Relaxed structures: Mg2Zn3S5

One point defect at a time was put into Mg2Zn3S5: Zn-on-Mg antisite (site 2 of 2); Mg-on-Zn antisite (site 3 of 3). The perfect cell has 30 atoms. Its lattice was held, and the atoms relaxed.

Mg2Zn3S5 (Cm), relaxed in PBEsol (VASP):
{"group": "Cm", "cell": {"a": 6.69, "b": 3.862, "c": 16.019, "beta": 98.0}, "sites": [["Mg", "2a", 0.0017, 0, 0.0057], ["Mg", "2a", 0.2651, 0, 0.7954], ["S", "2a", 0.0158, 0.5, 0.5467], ["S", "2a", 0.0533, 0, 0.16], ["S", "2a", 0.2844, 0.5, 0.3534], ["S", "2a", 0.3162, 0, 0.9492], ["S", "2a", 0.4131, 0.5, 0.7394], ["Zn", "2a", 0.2357, 0.5, 0.2071], ["Zn", "2a", 0.3647, 0.5, 0.5932], ["Zn", "2a", 0.4665, 0, 0.3999]]}

A neutral Zn-on-Mg antisite (site 2 of 2) in Mg2Zn3S5 (Cm), 30-atom cell, relaxed in PBEsol (VASP):
30
Lattice="5.7935 -3.3449 0 5.7935 3.3449 0 -1.9312 1.115 15.8634" pbc="T T T"
Zn 0.001 0 0.098
Mg 3.863 0 0.089
Mg 7.725 0 0.089
S -0.002 0.001 2.447
S 3.861 0 2.533
S 7.723 0.001 2.533
Zn 3.871 -2.235 3.259
Zn 1.919 1.11 3.255
Zn 5.792 1.128 3.255
S 3.867 -2.233 5.589
S 1.924 1.112 5.584
S 5.792 1.122 5.584
Zn 1.931 -1.115 6.335
Zn 5.794 -1.109 6.335
Zn 3.858 2.226 6.335
S 1.93 -1.114 8.671
S 5.799 -1.113 8.67
S 3.863 2.224 8.67
Zn 3.865 -2.231 9.401
Zn 1.933 1.113 9.427
Zn 5.796 1.114 9.427
S 3.863 -2.23 11.722
S 1.931 1.115 11.758
S 5.794 1.115 11.758
Mg -0.013 0.008 12.646
Mg 3.863 -0.016 12.645
Mg 7.739 0.008 12.645
S 3.863 -0.075 15.099
S -0.064 0.037 15.1
S 7.79 0.037 15.099

A neutral Mg-on-Zn antisite (site 3 of 3) in Mg2Zn3S5 (Cm), 30-atom cell, relaxed in PBEsol (VASP):
30
Lattice="5.7935 -3.3449 0 5.7935 3.3449 0 -1.9312 1.115 15.8634" pbc="T T T"
Mg 5.793 -3.325 0.062
Mg 3.845 -0.009 0.062
Mg 7.74 -0.009 0.066
S 3.794 -0.038 2.5
S 7.791 -0.038 2.502
S -0.001 0.079 2.5
Zn 3.862 -2.229 3.286
Zn 1.93 1.115 3.286
Mg 5.792 1.116 3.284
S 3.862 -2.23 5.609
S 1.931 1.115 5.609
S 5.793 1.115 5.696
Zn 1.943 -1.107 6.37
Zn 5.793 -1.129 6.37
Zn 3.85 2.237 6.372
S 1.94 -1.112 8.691
S 5.795 -1.124 8.691
S 3.857 2.233 8.693
Zn 3.865 -2.231 9.426
Zn 1.933 1.113 9.426
Zn 5.796 1.113 9.404
S 3.863 -2.228 11.739
S 1.929 1.114 11.739
S 5.796 1.114 11.722
Mg 3.866 0.005 12.61
Mg 7.724 0 12.609
Mg 5.791 3.339 12.61
S 3.863 0.016 15.041
S 7.735 -0.006 15.041
S 5.78 3.337 15.041
